Crystal record: SrMg3La2 (P4/mmm)

The starting structure is a calculated one from the Alexandria database (agm003439363).

Method
We optimised the atoms and lattice with plane-wave r2SCAN in our DFT code, keeping the symmetry. For comparison we relaxed it with PBEsol (our DFT code).

Computing times, on virtual CPUs of a shared AMD EPYC server
Method | k-points | One run
r2SCAN (our DFT code) | 10×10×3 | 62 s on 1 CPU
PBEsol (our DFT code) | 10×10×3 | 32 s on 1 CPU
r2SCAN+SOC (our DFT code) | 10×10×3 | 66 s on 1 CPU
HSE06 (our DFT code) | 8×8×3 | 81 s on 4 CPUs
sX-LDA (VASP) | 10×10×4 | not given
One run is the wall time to compute the 6-atom cell from scratch, at fixed geometry with those k-points, plus any analysis of its bands, orbitals and charges, which differs between methods. sX-LDA (VASP) takes its exact exchange from every second k-point along each axis.

The plasma energy is the unscreened one, from the bands' slopes on the Fermi surface, which was sampled on a fine grid of its own, and not on the k-mesh. It is not the plasmon's energy, which is shifted by transitions between bands. Among metals that have been measured, Drude fits to optical data mostly come within 10% of such values for simple and noble metals. They are up to about 40% lower for transition metals and their compounds, and lower still for strongly correlated ones. The mean over directions is a root mean square. The resistivity is only the part that phonons cause in a perfect, ordered crystal, by the Boltzmann equation with harmonic phonons and no thermal expansion. In tests, half of 74 compounds measured 1.1 to 2 times r2SCAN's value, or 1.2 to 2.1 times PBEsol's, in part from their defects. A quarter measured more, carbides often several times as much, and a few about a third less than was computed. The mean over directions is the inverse of the mean conductivity, and is near a polycrystal's value.

Structure
data_SrMg3La2
_symmetry_space_group_name_H-M 'P4/mmm'
_symmetry_Int_Tables_number 123
_cell_length_a 4.053
_cell_length_b 4.053
_cell_length_c 12.16
_cell_angle_alpha 90
_cell_angle_beta 90
_cell_angle_gamma 90
loop_
_atom_site_label
_atom_site_fract_x
_atom_site_fract_y
_atom_site_fract_z
Mg1 0.5 0.5 0.5
Mg2 0.5 0.5 0.1835
Sr1 0 0 0
La1 0 0 0.3437

Properties
Method | Formation energy (eV/atom) | Volume per atom (Å³) | Resistivity from phonons at 300 K (mean over directions), in μΩ cm | Drude plasma energy (mean over directions), in eV
r2SCAN | −0.097 | 33.29 | 72.7 | 2.69
PBEsol | −0.075 | 31.54 | 73.6 | 2.76

It has no band gap in r2SCAN. It has none in HSE06 or sX-LDA either.

Stability
At 0 K, r2SCAN finds no imaginary vibration in a supercell of 108 atoms.